Relaxed structures: LuVO4

A uniaxial stress strained LuVO4 along [110]. Positive strain is tensile. The atoms and the rest of the lattice relaxed, so that the only stress is the imposed one.

LuVO4 (I41/amd), -1% uniaxial strain along [110], relaxed in r2SCAN:
{"group": "Fddd", "origin": 2, "cell": {"a": 6.22, "b": 9.823, "c": 9.992}, "sites": [["Lu", "8a", 0.125, 0.125, 0.125], ["O", "32h", 0.0504, 0.2809, 0.9679], ["V", "8b", 0.125, 0.125, 0.625]]}

LuVO4 (I41/amd), +1% uniaxial strain along [110], relaxed in r2SCAN:
{"group": "Fddd", "origin": 2, "cell": {"a": 6.21, "b": 9.852, "c": 10.021}, "sites": [["Lu", "8b", 0.125, 0.125, 0.625], ["O", "32h", 0.0505, 0.281, 0.4678], ["V", "8a", 0.125, 0.125, 0.125]]}

LuVO4 (I41/amd), +2% uniaxial strain along [110], relaxed in r2SCAN:
{"group": "Fddd", "origin": 2, "cell": {"a": 6.204, "b": 9.783, "c": 10.121}, "sites": [["Lu", "8b", 0.125, 0.125, 0.625], ["O", "32h", 0.0506, 0.2804, 0.4671], ["V", "8a", 0.125, 0.125, 0.125]]}

LuVO4 (I41/amd), +2% uniaxial strain along [110], relaxed in PBEsol:
{"group": "Fddd", "origin": 2, "cell": {"a": 6.165, "b": 9.768, "c": 10.107}, "sites": [["Lu", "8b", 0.125, 0.125, 0.625], ["O", "32h", 0.0514, 0.2802, 0.4673], ["V", "8a", 0.125, 0.125, 0.125]]}

LuVO4 (I41/amd), +2% uniaxial strain along [110], other dimensions held, relaxed in r2SCAN:
{"group": "Fddd", "origin": 2, "cell": {"a": 6.215, "b": 9.922, "c": 10.121}, "sites": [["Lu", "8b", 0.125, 0.125, 0.625], ["O", "32h", 0.0505, 0.2814, 0.4672], ["V", "8a", 0.125, 0.125, 0.125]]}

LuVO4 (I41/amd), +2% uniaxial strain along [110], other dimensions held, relaxed in PBEsol:
{"group": "Fddd", "origin": 2, "cell": {"a": 6.176, "b": 9.909, "c": 10.107}, "sites": [["Lu", "8b", 0.125, 0.125, 0.625], ["O", "32h", 0.0514, 0.2811, 0.4674], ["V", "8a", 0.125, 0.125, 0.125]]}
